Crystal record: TiSn3S4Se4 (C2/m)

The starting structure is that of SnS2 (Fd-3m), with 1/4 of the Sn replaced by Ti and 1/2 of the S replaced by Se in one ordered arrangement.

Method
r2SCAN: meta-GGA DFT (VASP), gave the structure
PBEsol: plane-wave DFT (VASP), relaxed for itself
SevenNet-l3i5: machine-learned potential, relaxed for itself

Computing times, on virtual CPUs of a shared Intel Xeon server
Method | k-points | One run
r2SCAN (VASP) | 6×6×6 | not given
r2SCAN (GPAW) | 6×6×6 | 8.6 min on 8 CPUs
PBEsol (VASP) | 6×6×6 | not given
revTPSS (VASP) | 6×6×6 | not given
SevenNet-l3i5 | n/a | under 1 s on 1 CPU
One run is the wall time to compute the 12-atom cell from scratch, at fixed geometry with those k-points, plus any analysis of its bands, orbitals and charges, which differs between methods.

The formation energy's elemental references include the S8 molecule. The density of states is a broadened average over interpolated bands, and can be 20% or more from the value at the Fermi level itself.

Structure
The crystal is monoclinic (C2/m). Its primitive cell in extended XYZ format, in Å:
12
Lattice="5.1245 3.7741 -3.738 5.1245 3.7741 3.738 0.2373 -7.5069 0" pbc="T T T"
S 2.698 -3.834 0
S 2.444 0.081 0
S 7.788 3.875 0
S 8.042 -0.04 0
Ti 0 0 0
Se 5.238 -1.922 -1.858
Se 5.238 -1.922 1.858
Se 5.248 1.964 1.858
Se 5.248 1.964 -1.858
Sn 2.562 1.887 -1.869
Sn 0.119 -3.753 0
Sn 2.562 1.887 1.869

Properties
Property | r2SCAN | PBEsol | SevenNet-l3i5
Band gap (eV) | 0.31 | 0.00 | n/a
Formation energy (eV/atom) | −0.638 | −0.536 | −0.552
Volume per atom (Å³) | 24.52 | 23.72 | 25.37
Bulk modulus (GPa) | n/a | n/a | 32
Density of states within 0.4 eV of E_F (states/eV per atom) | n/a | 0.32 | n/a

In r2SCAN the gap is indirect; the valence edge is mainly Se p; the conduction edge is mainly Sn s, S p and Ti d.

Stability
At 0 K, SevenNet-l3i5 finds no imaginary vibration at the zone centre.